Cubic TaTi3Ru4 from first principles

This crystal was modelled from TiRu (Pm-3m) by replacing 25% of the Ti by Ta in an ordered pattern.

How was it computed?
We optimised the atoms and lattice with plane-wave r2SCAN in VASP, keeping the symmetry. We then ran the hybrid HSE06 (VASP) and RPA@r2SCAN (VASP) on the result. For comparison we relaxed it with PBEsol (Quantum ESPRESSO).

Computing times, on virtual CPUs of a shared Intel Xeon server
Method | k-points | One run
r2SCAN (VASP) | 9×9×9 | not given
r2SCAN (GPAW) | 9×9×9 | 9.3 min on 8 CPUs
PBEsol (Quantum ESPRESSO) | 9×9×9 | not given
HSE06 (VASP) | 8×8×8 | not given
RPA@r2SCAN (VASP) | n/a | not given
One run is the wall time to compute the 8-atom cell from scratch, at fixed geometry with those k-points, plus any analysis of its bands, orbitals and charges, which differs between methods. HSE06 (VASP) takes its exact exchange from every second k-point along each axis. The RPA's time for a cell covers about twenty starts of its program, on the primitive cell and several k-meshes, which count as one run.

The RPA's numerical error is about 5 meV per atom in a crystal with a clear gap and 15 in one without, or at times three times that, so it doesn't resolve smaller differences. HSE06 tends to make a metal's bands too wide and its moments too large, so a GGA is often nearer to measurement. The density of states is a broadened average over interpolated bands, and can be 20% or more from the value at the Fermi level itself.

Where are the atoms?
data_TaTi3Ru4
_symmetry_space_group_name_H-M 'Im-3m'
_symmetry_Int_Tables_number 229
_cell_length_a 6.187
_cell_length_b 6.187
_cell_length_c 6.187
_cell_angle_alpha 90
_cell_angle_beta 90
_cell_angle_gamma 90
loop_
_atom_site_label
_atom_site_fract_x
_atom_site_fract_y
_atom_site_fract_z
Ta1 0 0 0
Ti1 0 0 0.5
Ru1 0.25 0.25 0.25

What does the calculation predict?
Property | Method and value
Formation energy (eV/atom) | r2SCAN gives −0.745, PBEsol gives −0.662, RPA@r2SCAN gives −0.697
Volume per atom (Å³) | r2SCAN gives 14.80, PBEsol gives 14.49
Density of states within 0.4 eV of E_F (states/eV per atom) | HSE06 gives 0.31

It has no band gap in r2SCAN, and the states at the Fermi level are mainly Ru d and Ti d. It has none in HSE06 either.

What is known of its stability?
At 0 K, the machine-learned potential SevenNet-0 finds no imaginary vibration in a supercell of 64 atoms. Its r2SCAN energy of mixing from TiRu and TaRu in the Pm-3m structure is −32 meV/atom. In RPA@r2SCAN (VASP), at the r2SCAN geometry, this crystal's energy of mixing from TiRu and TaRu in the Pm-3m structure is −32.1 meV/atom. Between two structures, the frozen 4f shell of Ta can add up to 5 meV per atom for each 1% by which their volumes differ.